Relaxed structures: WPd4Au

Films of WPd4Au with (110) faces were cut to different thicknesses. Each has the bulk's composition, and bare surfaces. Indices refer to the conventional cell of the ordered crystal (Pmmm). The in-plane lattice was held at the bulk's, and all atoms relaxed.

WPd4Au (Pmmm), relaxed in r2SCAN:
{"group": "Pmmm", "cell": {"a": 2.781, "b": 3.989, "c": 8.275}, "sites": [["Au", "1h", 0.5, 0.5, 0.5], ["Pd", "2q", 0, 0, 0.3204], ["Pd", "2t", 0.5, 0.5, 0.1596], ["W", "1a", 0, 0, 0]]}

WPd4Au (Pmmm), relaxed in PBEsol:
{"group": "Pmmm", "cell": {"a": 2.768, "b": 3.95, "c": 8.215}, "sites": [["Au", "1h", 0.5, 0.5, 0.5], ["Pd", "2q", 0, 0, 0.3222], ["Pd", "2t", 0.5, 0.5, 0.1602], ["W", "1a", 0, 0, 0]]}

The (110) surface of WPd4Au (Pmmm), 4.5 Å film, relaxed in r2SCAN:
12
Lattice="8.2754 0 0 0 4.8623 0 0 0 15.2673" pbc="T T F"
Pd 1.333 0.856 6.478
Au 4.138 0.878 6.454
Pd 6.943 0.856 6.478
Pd 2.628 3.287 6.492
Pd 5.647 3.287 6.492
W 0 3.27 6.715
W 0 1.652 8.553
Pd 2.628 1.635 8.775
Pd 5.647 1.635 8.775
Au 4.138 4.045 8.814
Pd 1.333 4.066 8.789
Pd 6.943 4.066 8.789

The (110) surface of WPd4Au (Pmmm), 4.5 Å film, relaxed in PBEsol:
12
Lattice="8.2149 0 0 0 4.8234 0 0 0 15.2673" pbc="T T F"
Pd 1.328 0.848 6.496
Pd 6.887 0.848 6.496
Au 4.107 0.862 6.463
Pd 2.629 3.257 6.504
Pd 5.586 3.257 6.504
W 0 3.249 6.699
W 0 1.634 8.568
Pd 2.629 1.626 8.764
Pd 5.586 1.626 8.764
Pd 1.328 4.035 8.771
Au 4.107 4.021 8.804
Pd 6.887 4.035 8.771

The (110) surface of WPd4Au (Pmmm), 6.8 Å film, relaxed in r2SCAN:
18
Lattice="8.2754 0 0 0 4.8623 0 0 0 17.5345" pbc="T T F"
Au 4.138 0.879 6.433
Pd 1.318 0.903 6.485
Pd 6.957 0.903 6.485
Pd 2.613 3.311 6.453
Pd 5.663 3.311 6.453
W 0 3.289 6.687
W 0 1.661 8.767
Pd 2.666 1.661 8.767
Pd 5.609 1.661 8.767
Pd 1.347 4.092 8.767
Au 4.138 4.092 8.767
Pd 6.928 4.092 8.767
W 0 0.033 10.847
Pd 2.613 0.011 11.082
Pd 5.663 0.011 11.082
Pd 1.318 2.418 11.05
Au 4.138 2.443 11.102
Pd 6.957 2.418 11.05

The (110) surface of WPd4Au (Pmmm), 6.8 Å film, relaxed in PBEsol:
18
Lattice="8.2149 0 0 0 4.8234 0 0 0 17.5345" pbc="T T F"
Pd 1.314 0.895 6.504
Au 4.107 0.872 6.456
Pd 6.901 0.895 6.504
Pd 2.616 3.285 6.477
Pd 5.599 3.285 6.477
W 0 3.275 6.68
W 0 1.647 8.767
Pd 2.659 1.647 8.767
Pd 5.556 1.647 8.767
Pd 1.338 4.059 8.767
Au 4.107 4.059 8.767
Pd 6.877 4.059 8.767
W 0 0.02 10.855
Pd 1.314 2.4 11.031
Pd 6.901 2.4 11.031
Pd 2.616 0.01 11.057
Pd 5.599 0.01 11.057
Au 4.107 2.423 11.079

The (110) surface of WPd4Au (Pmmm), 9.1 Å film, relaxed in r2SCAN:
24
Lattice="8.2754 0 0 0 4.8623 0 0 0 19.8018" pbc="T T F"
Au 4.138 0.881 6.394
Pd 2.616 3.296 6.45
Pd 5.66 3.296 6.45
Pd 1.331 0.887 6.469
Pd 6.945 0.887 6.469
W 0 3.26 6.681
W 0 1.726 8.665
Pd 2.664 1.682 8.741
Pd 5.611 1.682 8.741
Au 4.138 4.12 8.742
Pd 1.329 4.143 8.775
Pd 6.946 4.143 8.775
Pd 1.329 2.44 11.027
Pd 6.946 2.44 11.027
Pd 2.664 0.038 11.061
Pd 5.611 0.038 11.061
Au 4.138 2.463 11.06
W 0 4.856 11.136
W 0 3.323 13.121
Pd 1.331 0.833 13.332
Pd 6.945 0.833 13.332
Au 4.138 0.84 13.408
Pd 2.616 3.287 13.352
Pd 5.66 3.287 13.352

The (110) surface of WPd4Au (Pmmm), 9.1 Å film, relaxed in PBEsol:
24
Lattice="8.2149 0 0 0 4.8234 0 0 0 19.8018" pbc="T T F"
Au 4.107 0.872 6.429
Pd 1.327 0.88 6.504
Pd 6.888 0.88 6.504
Pd 2.617 3.27 6.481
Pd 5.598 3.27 6.481
W 0 3.244 6.68
W 0 1.702 8.69
Pd 2.656 1.666 8.754
Pd 5.558 1.666 8.754
Pd 1.323 4.101 8.78
Au 4.107 4.086 8.752
Pd 6.892 4.101 8.78
Pd 2.656 0.041 11.048
Pd 5.558 0.041 11.048
Pd 1.323 2.429 11.022
Au 4.107 2.445 11.05
Pd 6.892 2.429 11.022
W 0 0.005 11.112
W 0 3.286 13.122
Pd 1.327 0.827 13.298
Pd 6.888 0.827 13.298
Pd 2.617 3.261 13.321
Pd 5.598 3.261 13.321
Au 4.107 0.835 13.373
